Relaxed structures: Sc4InAl2N7

One point defect at a time was put into Sc4InAl2N7: In-on-Al antisite (site 2 of 2); In-on-Sc antisite (site 1 of 4); Sc vacancy (site 2 of 4). The perfect cell has 42 atoms. Its lattice was held, and the atoms relaxed.

A neutral In-on-Al antisite (site 2 of 2) in Sc4InAl2N7 (Cm), 42-atom cell, relaxed in r2SCAN:
42
Lattice="-2.8879 0 7.0941 6.7904 4.6744 -0.0276 -6.7904 4.6744 0.0276" pbc="T T T"
Sc 0.015 3.116 0
N -2.109 3.116 0.417
N 4.563 4.679 0.412
N -2.227 6.228 0.44
Al 2.528 4.635 0.938
In -4.281 3.116 0.992
Al -4.262 6.272 0.966
N 0.42 1.552 1.436
N 0.42 4.681 1.436
N 0.282 7.791 1.476
Sc -1.833 1.549 1.99
Sc -1.833 4.683 1.99
Sc -1.851 7.791 1.98
N 2.846 3.116 2.378
N -3.927 4.769 2.498
N 2.864 6.138 2.471
In 0.711 3.116 3.028
In -6.096 4.69 3.082
In 0.695 6.217 3.055
N -1.503 3.116 3.542
N 5.302 4.674 3.538
N -1.488 6.233 3.565
Sc 3.17 4.664 4.039
Sc -3.624 3.116 4.092
Sc -3.62 6.243 4.067
N 1.095 4.653 4.742
N -5.701 3.116 4.774
N -5.695 6.254 4.769
Sc -1.06 1.567 5.101
Sc -1.06 4.665 5.101
Sc -1.063 7.791 5.094
N -3.292 1.556 5.579
N -3.292 4.677 5.579
N -3.262 7.791 5.594
Al 1.378 3.116 6.107
Al -5.372 4.701 6.118
Al 1.418 6.206 6.09
N -7.449 4.768 6.614
N -0.659 6.139 6.586
N -0.642 3.116 6.657
Sc 3.887 4.683 7.054
Sc -2.904 6.224 7.082

A neutral In-on-Al antisite (site 2 of 2) in Sc4InAl2N7 (Cm), 42-atom cell, relaxed in PBEsol:
42
Lattice="-2.8813 0 7.0653 6.7598 4.6569 -0.0336 -6.7598 4.6569 0.0336" pbc="T T T"
N -2.091 3.105 0.421
N 4.55 4.662 0.412
N -2.21 6.204 0.446
Al 2.513 4.621 0.934
In -4.263 3.105 0.99
Al -4.247 6.246 0.968
N 0.412 1.545 1.424
N 0.412 4.664 1.424
N 0.271 7.762 1.465
Sc -1.821 1.544 1.979
Sc -1.821 4.665 1.979
Sc -1.842 7.762 1.974
N 2.834 3.105 2.37
N -3.907 4.754 2.493
N 2.853 6.113 2.459
In 0.701 3.105 3.018
In 0.684 6.194 3.046
In -6.076 4.672 3.08
N -1.508 3.105 3.528
N 5.266 4.656 3.52
N -1.493 6.21 3.553
Sc 3.152 4.646 4.015
Sc -3.607 6.22 4.049
Sc -3.611 3.105 4.067
N 1.088 4.635 4.726
N -5.677 3.105 4.766
N -5.672 6.231 4.76
Sc -1.066 1.562 5.076
Sc -1.066 4.647 5.076
Sc -1.069 7.762 5.074
N -3.275 1.551 5.552
N -3.275 4.658 5.552
N -3.247 7.762 5.571
Al 1.372 3.105 6.08
Al -5.347 4.681 6.095
Al 1.413 6.185 6.062
N -0.652 3.105 6.623
N -7.429 4.75 6.586
N -0.669 6.116 6.552
Sc 3.866 4.665 7.019
Sc -2.861 3.105 7.061
Sc -2.894 6.202 7.052

A neutral In-on-Al antisite (site 2 of 2) in Sc4InAl2N7 (Cm), 42-atom cell, relaxed in r2SCAN+rVV10:
42
Lattice="-2.8821 0 7.083 6.7778 4.6646 -0.0271 -6.7778 4.6646 0.0271" pbc="T T T"
N -2.105 3.11 0.416
N 4.555 4.669 0.412
N -2.223 6.215 0.439
Al 2.522 4.626 0.938
In -4.274 3.11 0.991
Al -4.255 6.258 0.965
N 0.419 1.548 1.435
N 0.419 4.671 1.435
N 0.281 7.774 1.475
Sc -1.826 1.546 1.985
Sc -1.826 4.674 1.985
Sc -1.846 7.774 1.977
N 2.84 3.11 2.375
N -3.919 4.759 2.494
N 2.859 6.125 2.467
In 0.709 3.11 3.025
In -6.085 4.68 3.079
In 0.693 6.204 3.052
N -1.5 3.11 3.536
N 5.292 4.664 3.533
N -1.486 6.22 3.56
Sc 3.165 4.654 4.032
Sc -3.617 3.11 4.081
Sc -3.613 6.23 4.059
N 1.093 4.643 4.735
N -5.69 3.11 4.767
N -5.685 6.241 4.762
Sc -1.06 1.564 5.092
Sc -1.06 4.655 5.092
Sc -1.061 7.774 5.087
N -3.285 1.553 5.569
N -3.285 4.667 5.569
N -3.257 7.774 5.586
Al 1.377 3.11 6.098
Al -5.361 4.69 6.108
Al 1.417 6.194 6.081
N -0.641 3.11 6.647
N -7.436 4.757 6.603
N -0.658 6.127 6.576
Sc 3.881 4.673 7.044
Sc -2.865 3.11 7.081
Sc -2.897 6.211 7.071

A neutral In-on-Sc antisite (site 1 of 4) in Sc4InAl2N7 (Cm), 42-atom cell, relaxed in r2SCAN:
42
Lattice="-2.8879 0 7.0941 6.7904 4.6744 -0.0276 -6.7904 4.6744 0.0276" pbc="T T T"
N -2.281 3.116 0.438
N 4.577 4.684 0.424
N -2.213 6.223 0.452
Al -4.274 3.116 0.974
Al 2.533 4.674 0.957
Al -4.258 6.233 0.985
N 0.423 7.791 1.429
N 0.45 1.549 1.464
N 0.45 4.683 1.464
Sc -1.844 1.562 1.98
Sc -1.844 4.671 1.98
Sc -1.842 7.791 1.986
N 2.867 3.116 2.399
N -3.935 4.672 2.417
N 2.856 6.235 2.39
In 0.713 3.116 3.043
In 0.709 6.239 3.043
In -6.081 4.668 3.071
N 5.303 4.676 3.533
N -1.497 3.116 3.57
N -1.487 6.231 3.561
Sc 3.167 4.672 4.035
Sc -3.628 3.116 4.056
Sc -3.624 6.235 4.062
N 1.084 4.672 4.742
N -5.705 3.116 4.77
N -5.707 6.235 4.77
Sc -1.053 1.559 5.114
Sc -1.053 4.674 5.114
Sc -1.064 7.791 5.11
N -3.314 1.52 5.547
N -3.314 4.712 5.547
N -3.287 7.791 5.586
Al 1.401 3.116 6.11
Al -5.423 4.686 6.136
Al 1.368 6.221 6.108
N -0.658 6.225 6.649
N -0.592 3.116 6.667
N -7.449 4.682 6.677
In -2.897 3.116 7.05
Sc -2.884 0.002 7.09
Sc -2.884 6.231 7.09

A neutral In-on-Sc antisite (site 1 of 4) in Sc4InAl2N7 (Cm), 42-atom cell, relaxed in PBEsol:
42
Lattice="-2.8813 0 7.0653 6.7598 4.6569 -0.0336 -6.7598 4.6569 0.0336" pbc="T T T"
N -2.27 3.105 0.443
N 4.566 4.667 0.424
N -2.194 6.199 0.458
Al -4.261 3.105 0.976
Al 2.52 4.657 0.954
Al -4.24 6.21 0.987
N 0.413 7.762 1.417
N 0.443 1.542 1.458
N 0.443 4.667 1.458
Sc -1.829 1.556 1.972
Sc -1.829 4.653 1.972
Sc -1.827 7.762 1.979
N 2.859 3.105 2.389
N -3.915 4.654 2.412
N 2.845 6.212 2.378
In 0.704 3.105 3.036
In 0.7 6.217 3.037
In -6.06 4.65 3.07
N 5.269 4.658 3.516
N -1.491 6.208 3.549
N -1.504 3.105 3.56
Sc -3.615 3.105 4.031
Sc 3.15 4.654 4.005
Sc -3.61 6.212 4.039
N 1.076 4.653 4.726
N -5.681 3.105 4.763
N -5.684 6.213 4.76
Sc -1.06 1.553 5.093
Sc -1.06 4.656 5.093
Sc -1.072 7.762 5.089
N -3.301 1.508 5.515
N -3.301 4.701 5.515
N -3.27 7.762 5.561
Al 1.399 3.105 6.08
Al -5.4 4.67 6.113
Al 1.36 6.196 6.079
N -0.596 3.105 6.635
N -0.671 6.201 6.617
N -7.43 4.665 6.65
In -2.891 3.105 7.011
Sc -2.877 0.002 7.058
Sc -2.877 6.207 7.058

A neutral In-on-Sc antisite (site 1 of 4) in Sc4InAl2N7 (Cm), 42-atom cell, relaxed in r2SCAN+rVV10:
42
Lattice="-2.8821 0 7.083 6.7778 4.6646 -0.0271 -6.7778 4.6646 0.0271" pbc="T T T"
N -2.276 3.11 0.437
N 4.57 4.674 0.424
N -2.208 6.21 0.451
Al -4.267 3.11 0.974
Al 2.528 4.664 0.957
Al -4.25 6.22 0.984
N 0.421 7.774 1.428
N 0.447 1.546 1.463
N 0.447 4.673 1.463
Sc -1.836 1.559 1.976
Sc -1.836 4.661 1.976
Sc -1.834 7.774 1.982
N 2.862 3.11 2.395
N -3.927 4.662 2.413
N 2.85 6.222 2.386
In 0.712 3.11 3.041
In 0.708 6.226 3.041
In -6.07 4.658 3.068
N 5.293 4.666 3.529
N -1.495 3.11 3.565
N -1.484 6.218 3.556
Sc -3.622 3.11 4.046
Sc 3.161 4.663 4.025
Sc -3.617 6.221 4.052
N 1.082 4.662 4.735
N -5.694 3.11 4.763
N -5.696 6.222 4.762
Sc -1.053 1.556 5.106
Sc -1.053 4.664 5.106
Sc -1.064 7.774 5.103
N -3.307 1.517 5.537
N -3.307 4.702 5.537
N -3.281 7.774 5.576
Al 1.4 3.11 6.1
Al -5.411 4.676 6.126
Al 1.367 6.208 6.099
N -0.658 6.211 6.64
N -0.592 3.11 6.657
N -7.436 4.673 6.667
In -2.89 3.11 7.038
Sc -2.878 0.002 7.078
Sc -2.878 6.217 7.078

A neutral Sc vacancy (site 2 of 4) in Sc4InAl2N7 (Cm), 42-atom cell, relaxed in r2SCAN:
41
Lattice="-2.8879 0 7.0941 6.7904 4.6744 -0.0276 -6.7904 4.6744 0.0276" pbc="T T T"
N -2.237 3.116 0.412
N 4.555 4.668 0.432
N -2.236 6.239 0.459
Al -4.297 3.116 0.879
Al 2.524 4.673 0.973
Al -4.267 6.234 1
N 0.422 1.561 1.429
N 0.422 4.672 1.429
N 0.423 7.791 1.43
Sc -1.837 1.551 1.943
Sc -1.837 4.681 1.943
Sc -1.8 7.791 2.048
N 2.849 3.116 2.414
N 2.846 6.224 2.423
N -3.945 4.683 2.45
In 0.703 3.116 3.044
In -6.114 4.633 3.12
In 0.676 6.274 3.092
N -1.52 0.089 3.454
N -1.471 3.116 3.548
N -1.52 6.144 3.454
Sc -3.589 3.116 4.031
Sc 3.205 4.648 4.052
Sc -3.585 6.259 4.079
N 1.076 4.719 4.743
N -5.595 3.116 4.785
N -5.714 6.188 4.771
Sc -1.046 1.474 5.09
Sc -1.046 4.759 5.09
N -3.215 1.545 5.57
N -3.215 4.688 5.57
N -3.496 7.791 5.626
Al -5.512 4.619 6.127
Al 1.279 6.288 6.1
Al 1.385 3.116 6.168
N -0.634 3.116 6.662
N -7.413 4.736 6.779
N -0.623 6.171 6.752
Sc -2.834 6.265 7.039
Sc -2.834 9.316 7.039
Sc -2.849 3.116 7.056

A neutral Sc vacancy (site 2 of 4) in Sc4InAl2N7 (Cm), 42-atom cell, relaxed in PBEsol:
41
Lattice="-2.8813 0 7.0653 6.7598 4.6569 -0.0336 -6.7598 4.6569 0.0336" pbc="T T T"
N -2.215 3.105 0.422
N 4.545 4.652 0.428
N -2.215 6.214 0.462
Al -4.276 3.105 0.885
Al 2.508 4.653 0.968
Al -4.252 6.214 1.001
N 0.412 1.554 1.418
N 0.412 4.655 1.418
N 0.41 7.762 1.417
Sc -1.824 1.546 1.939
Sc -1.824 4.663 1.939
Sc -1.786 7.762 2.034
N 2.84 3.105 2.399
N -3.926 4.663 2.444
N 2.834 6.203 2.41
In 0.692 3.105 3.034
In -6.095 4.616 3.118
In 0.665 6.25 3.084
N -1.525 0.088 3.446
N -1.525 6.121 3.446
N -1.481 3.105 3.54
Sc -3.58 3.105 4.009
Sc 3.188 4.629 4.021
Sc -3.572 6.237 4.054
N 1.069 4.691 4.727
N -5.576 3.105 4.775
N -5.69 6.175 4.76
Sc -1.05 1.471 5.069
Sc -1.05 4.738 5.069
N -3.214 1.539 5.547
N -3.214 4.671 5.547
N -3.47 7.762 5.596
Al 1.375 3.105 6.13
Al -5.47 4.614 6.109
Al 1.29 6.252 6.076
N -0.649 3.105 6.627
N -7.392 4.719 6.749
N -0.632 6.147 6.716
Sc -2.846 3.105 7.027
Sc -2.827 6.242 7.008
Sc -2.827 9.281 7.008

A neutral Sc vacancy (site 2 of 4) in Sc4InAl2N7 (Cm), 42-atom cell, relaxed in r2SCAN+rVV10:
41
Lattice="-2.8821 0 7.083 6.7778 4.6646 -0.0271 -6.7778 4.6646 0.0271" pbc="T T T"
N -2.23 3.11 0.413
N 4.548 4.659 0.43
N -2.229 6.225 0.458
Al -4.288 3.11 0.879
Al 2.518 4.663 0.973
Al -4.26 6.221 1
N 0.421 1.557 1.429
N 0.421 4.663 1.429
N 0.421 7.774 1.429
Sc -1.83 1.549 1.941
Sc -1.83 4.671 1.941
Sc -1.794 7.774 2.042
N 2.844 3.11 2.408
N -3.938 4.673 2.445
N 2.84 6.211 2.418
In 0.701 3.11 3.043
In -6.104 4.624 3.117
In 0.674 6.26 3.09
N -1.517 0.086 3.451
N -1.471 3.11 3.544
N -1.517 6.133 3.451
Sc -3.584 3.11 4.023
Sc 3.199 4.637 4.043
Sc -3.578 6.247 4.07
N 1.075 4.706 4.736
N -5.589 3.11 4.777
N -5.703 6.178 4.763
Sc -1.045 1.47 5.083
Sc -1.045 4.749 5.083
N -3.215 1.542 5.562
N -3.215 4.677 5.562
N -3.485 7.774 5.615
Al -5.494 4.612 6.117
Al 1.284 6.272 6.09
Al 1.382 3.11 6.155
N -0.635 3.11 6.651
N -0.621 6.159 6.739
N -7.399 4.725 6.766
Sc -2.845 3.11 7.046
Sc -2.828 6.253 7.027
Sc -2.828 9.296 7.027
